Relaxed structures: SrCa3Rh

Films of SrCa3Rh with (001) faces were cut to different thicknesses. Each has the bulk's composition, and bare surfaces. Indices refer to the conventional cell of the ordered crystal (P-1). The in-plane lattice was held at the bulk's, and all atoms relaxed.

SrCa3Rh (P-1), relaxed in r2SCAN+SOC:
{"group": "P-1", "cell": {"a": 6.876, "b": 7.786, "c": 7.925, "alpha": 65.07, "beta": 78.26, "gamma": 69.8}, "sites": [["Ca", "1a", 0, 0, 0], ["Ca", "1c", 0, 0.5, 0], ["Ca", "2i", 0.0395, 0.2655, 0.4879], ["Ca", "2i", 0.4501, 0.7193, 0.8106], ["Rh", "2i", 0.2073, 0.5945, 0.2157], ["Sr", "2i", 0.4892, 0.2515, 0.7121]]}

The (001) surface of SrCa3Rh (P-1), 7.0 Å film, relaxed in r2SCAN:
10
Lattice="7.7821 -0.0341 0 -2.3509 6.4625 0 0 0 19.8625" pbc="T T F"
Ca 5.771 0.081 6.572
Sr 3.052 2.762 7.931
Ca -0.862 3.298 8.334
Rh 5.263 1.209 8.882
Ca 1.029 6.039 9.931
Ca 4.92 6.022 9.931
Rh -0.855 4.406 10.98
Ca 5.27 2.317 11.529
Sr 1.356 2.853 11.931
Ca -1.363 5.534 13.291

The (001) surface of SrCa3Rh (P-1), 7.0 Å film, relaxed in PBEsol:
10
Lattice="7.6935 0 0 -2.2964 6.3306 0 0 0 19.8625" pbc="T T F"
Ca 5.664 0.12 6.615
Sr 3.007 2.771 7.994
Ca -0.837 3.254 8.312
Rh 5.195 1.25 8.906
Ca 1.043 5.929 9.931
Ca 4.89 5.929 9.931
Rh -0.813 4.278 10.956
Ca 5.219 2.274 11.55
Sr 1.375 2.757 11.869
Ca -1.282 5.409 13.247

The (001) surface of SrCa3Rh (P-1), 7.0 Å film, relaxed in r2SCAN+SOC:
10
Lattice="7.7865 -0.0309 0 -2.3496 6.4627 0 0 0 19.8625" pbc="T T F"
Ca 5.772 0.085 6.573
Sr 3.056 2.766 7.932
Ca -0.861 3.297 8.332
Rh 5.266 1.212 8.884
Ca 1.032 6.04 9.931
Ca 4.925 6.025 9.931
Rh -0.854 4.406 10.978
Ca 5.274 2.321 11.53
Sr 1.357 2.852 11.931
Ca -1.359 5.533 13.29

The (001) surface of SrCa3Rh (P-1), 14.1 Å film, relaxed in r2SCAN:
20
Lattice="7.7821 -0.0341 0 -2.3509 6.4625 0 0 0 26.8944" pbc="T T F"
Ca 3.619 6.047 6.653
Sr 3.1 2.077 7.822
Ca -0.774 3.186 8.297
Rh 5.533 0.951 8.856
Ca 5.451 6.057 9.751
Ca 1.598 5.492 10.075
Ca 5.156 2.429 11.257
Rh -0.766 4.579 11.598
Sr 1.231 2.362 12.04
Ca 4.765 5.631 13.243
Ca 0.672 6.022 13.651
Sr 6.556 2.83 14.855
Rh 0.771 0.646 15.297
Ca 2.631 2.762 15.637
Ca 3.839 6.162 16.819
Ca -0.014 5.597 17.144
Rh 2.255 4.24 18.039
Ca 0.78 2.039 18.598
Sr 4.687 3.114 19.073
Ca 1.818 5.607 20.242

The (001) surface of SrCa3Rh (P-1), 14.1 Å film, relaxed in PBEsol:
20
Lattice="7.6935 0 0 -2.2964 6.3306 0 0 0 26.8944" pbc="T T F"
Ca 3.611 5.976 6.731
Sr 3.062 2.08 7.923
Ca -0.74 3.137 8.44
Rh 5.452 0.968 8.93
Ca 5.417 5.974 9.797
Ca 1.615 5.381 10.148
Ca 5.076 2.4 11.327
Rh -0.739 4.469 11.63
Sr 1.224 2.279 12.069
Ca 4.719 5.573 13.233
Ca 0.706 5.885 13.661
Sr 6.497 2.848 14.826
Rh 0.767 0.658 15.265
Ca 2.646 2.726 15.567
Ca 3.81 6.076 16.747
Ca 0.008 5.484 17.097
Rh 2.269 4.159 17.965
Ca 0.767 1.99 18.455
Sr 4.66 3.047 18.971
Ca 1.814 5.481 20.163

The (001) surface of SrCa3Rh (P-1), 14.1 Å film, relaxed in r2SCAN+SOC:
20
Lattice="7.7865 -0.0309 0 -2.3496 6.4627 0 0 0 26.8944" pbc="T T F"
Ca 3.627 6.053 6.653
Sr 3.105 2.08 7.822
Ca -0.773 3.188 8.303
Rh 5.537 0.954 8.858
Ca 5.458 6.063 9.752
Ca 1.603 5.494 10.075
Ca 5.159 2.433 11.259
Rh -0.763 4.579 11.594
Sr 1.233 2.362 12.039
Ca 4.771 5.635 13.243
Ca 0.674 6.023 13.651
Sr 6.561 2.833 14.855
Rh 0.771 0.647 15.3
Ca 2.634 2.763 15.635
Ca 3.841 6.164 16.819
Ca -0.013 5.595 17.143
Rh 2.257 4.241 18.036
Ca 0.78 2.039 18.591
Sr 4.689 3.115 19.072
Ca 1.817 5.605 20.241

The (001) surface of SrCa3Rh (P-1), 21.1 Å film, relaxed in r2SCAN:
30
Lattice="7.7821 -0.0341 0 -2.3509 6.4625 0 0 0 33.9263" pbc="T T F"
Ca 3.646 6.152 6.552
Sr 3.034 2.128 7.733
Ca -0.841 3.287 8.292
Rh 5.472 1.016 8.749
Ca 5.38 6.154 9.72
Ca 1.584 5.522 9.94
Ca 5.124 2.429 11.201
Rh -0.771 4.588 11.356
Sr 1.197 2.419 12.014
Ca 4.833 5.532 13.245
Ca 0.638 5.992 13.483
Sr 6.511 2.548 14.944
Rh 0.916 0.608 15.332
Ca 2.646 2.782 15.595
Ca 0.517 5.632 16.963
Ca 4.408 5.615 16.963
Ca 0.739 2.019 18.332
Rh 2.469 4.193 18.595
Sr 4.656 2.219 18.982
Ca 0.396 5.272 20.443
Ca 3.983 5.698 20.681
Sr 2.188 2.383 21.912
Rh 4.155 0.214 22.57
Ca 6.043 2.338 22.725
Ca -0.55 5.742 23.987
Ca 3.436 5.075 24.207
Rh 5.695 3.751 25.177
Ca 4.226 1.514 25.635
Sr 0.351 2.674 26.193
Ca 5.17 5.078 27.375

The (001) surface of SrCa3Rh (P-1), 21.1 Å film, relaxed in PBEsol:
30
Lattice="7.6935 0 0 -2.2964 6.3306 0 0 0 33.9263" pbc="T T F"
Ca 3.626 6.058 6.706
Sr 2.973 2.108 7.899
Ca -0.825 3.235 8.475
Rh 5.379 1.03 8.887
Ca 5.34 6.076 9.838
Ca 1.595 5.401 10.081
Ca 5.044 2.401 11.335
Rh -0.754 4.477 11.477
Sr 1.186 2.333 12.125
Ca 4.782 5.482 13.307
Ca 0.673 5.86 13.554
Sr 6.454 2.592 14.984
Rh 0.906 0.621 15.343
Ca 2.644 2.756 15.624
Ca 0.535 5.528 16.963
Ca 4.382 5.528 16.963
Ca 0.723 1.97 18.303
Rh 2.461 4.105 18.583
Sr 4.607 2.133 18.942
Ca 0.398 5.196 20.372
Ca 3.982 5.574 20.619
Sr 2.181 2.392 21.801
Rh 4.121 0.248 22.449
Ca 6.017 2.325 22.592
Ca -0.525 5.655 23.846
Ca 3.425 4.98 24.089
Rh 5.682 3.696 25.039
Ca 4.192 1.491 25.451
Sr 0.394 2.618 26.027
Ca 5.138 4.999 27.22

The (001) surface of SrCa3Rh (P-1), 21.1 Å film, relaxed in r2SCAN+SOC:
30
Lattice="7.7865 -0.0309 0 -2.3496 6.4627 0 0 0 33.9263" pbc="T T F"
Ca 3.658 6.157 6.554
Sr 3.044 2.132 7.736
Ca -0.834 3.292 8.296
Rh 5.483 1.022 8.751
Ca 5.395 6.165 9.721
Ca 1.597 5.526 9.942
Ca 5.132 2.436 11.202
Rh -0.762 4.591 11.356
Sr 1.204 2.422 12.018
Ca 4.843 5.538 13.246
Ca 0.645 5.995 13.485
Sr 6.517 2.554 14.944
Rh 0.918 0.61 15.333
Ca 2.65 2.786 15.597
Ca 0.52 5.633 16.963
Ca 4.413 5.618 16.963
Ca 0.739 2.018 18.329
Rh 2.47 4.193 18.593
Sr 4.658 2.218 18.982
Ca 0.394 5.271 20.442
Ca 3.982 5.697 20.681
Sr 2.185 2.382 21.908
Rh 4.151 0.213 22.57
Ca 6.043 2.337 22.724
Ca -0.558 5.74 23.984
Ca 3.43 5.071 24.205
Rh 5.692 3.751 25.175
Ca 4.222 1.512 25.631
Sr 0.345 2.672 26.19
Ca 5.167 5.078 27.373
